Crystal record: Tb4CoAg (F-43m)

The starting structure is that of La4CoCd (F-43m), with La replaced by Tb, and Cd replaced by Ag.

Method
VASP relaxed the atoms and the lattice in PBE, with PBE PAW potentials (Co, Ag, Tb_3), a 520 eV cutoff, Gaussian smearing of 0.1 eV and 4×4×4 k-points along the computed cell's own vectors. The spins are collinear and spin–orbit coupling is left out, so no moment has an orbital part. An atom's moment is the part within a sphere round it, so the atoms' moments needn't add up to the cell's.

Computing times, on virtual CPUs of a shared server
Method | k-points | Work | Runs | Total CPU time
PBE (VASP) | 4×4×4 | 1 cell of 24 atoms, relaxed | 4 | 5.1 h
A total includes any relaxation, mostly from another method's geometry, and further runs for band edges, spin states, other properties or references, whose cells and meshes can differ.

The 4f electrons of Tb are frozen in the core, as in Tb³⁺, so no computed moment includes theirs. By Hund's rules the free ion has 9 μB, from spin and orbit together, and a crystal's field can lower that. The PBE formation energy is against the pure elements, each relaxed by the same method, and has no fitted corrections. In a test on known compounds, such values lay typically 0.05 eV per atom from measured enthalpies, and over 0.18 in one case of ten. It doesn't show whether the crystal is stable against other compounds.

Structure
The crystal is cubic (F-43m). Its 24-atom cell in JSON:
{"lattice_angstrom": [[0.0, 6.6751, 6.6751], [6.6751, 0.0, 6.6751], [6.6751, 6.6751, 0.0]], "species": ["Co", "Co", "Co", "Co", "Ag", "Ag", "Ag", "Ag", "Tb", "Tb", "Tb", "Tb", "Tb", "Tb", "Tb", "Tb", "Tb", "Tb", "Tb", "Tb", "Tb", "Tb", "Tb", "Tb"], "fractional": [[0.326, 0.8913, 0.8913], [0.8913, 0.326, 0.8913], [0.8913, 0.8913, 0.326], [0.8913, 0.8913, 0.8913], [0.0061, 0.3313, 0.3313], [0.3313, 0.3313, 0.3313], [0.3313, 0.0061, 0.3313], [0.3313, 0.3313, 0.0061], [0.3123, 0.6877, 0.3123], [0.6877, 0.6877, 0.3123], [0.6877, 0.3123, 0.3123], [0.562, 0.938, 0.562], [0.0979, 0.7064, 0.0979], [0.938, 0.562, 0.562], [0.0979, 0.0979, 0.0979], [0.7064, 0.0979, 0.0979], [0.938, 0.938, 0.562], [0.938, 0.562, 0.938], [0.562, 0.562, 0.938], [0.3123, 0.6877, 0.6877], [0.6877, 0.3123, 0.6877], [0.0979, 0.0979, 0.7064], [0.562, 0.938, 0.938], [0.3123, 0.3123, 0.6877]]}

Spin moments in μB, without the 4f electrons of Tb, in the same order of atoms:
PBE: 0.00 0.00 0.00 0.00 0.00 0.00 0.00 0.00 0.00 0.00 0.00 0.00 0.00 0.00 0.00 0.00 0.00 0.00 0.00 0.00 0.00 0.00 0.00 0.00

Results
Net spin moment of the 24-atom cell, without the 4f electrons of Tb: PBE gives 0.00 μB
Formation energy: PBE gives −0.224 eV/atom
Volume: PBE gives 24.79 Å³ per atom

In PBE the state given has no atom with a moment of 0.1 μB or more, and no gap or one of under 0.1 eV. Its spins started with sizes of 2.5 μB on Co. The crystal was first relaxed from a start with parallel spins, and two other patterns of signs were then tried at that geometry. Both ended with much the same moments as the first. An order that wasn't tried may lie lower. The relaxation kept the symmetry of the atoms and their starting spins. Any distortions of under 0.02 Å were then averaged out.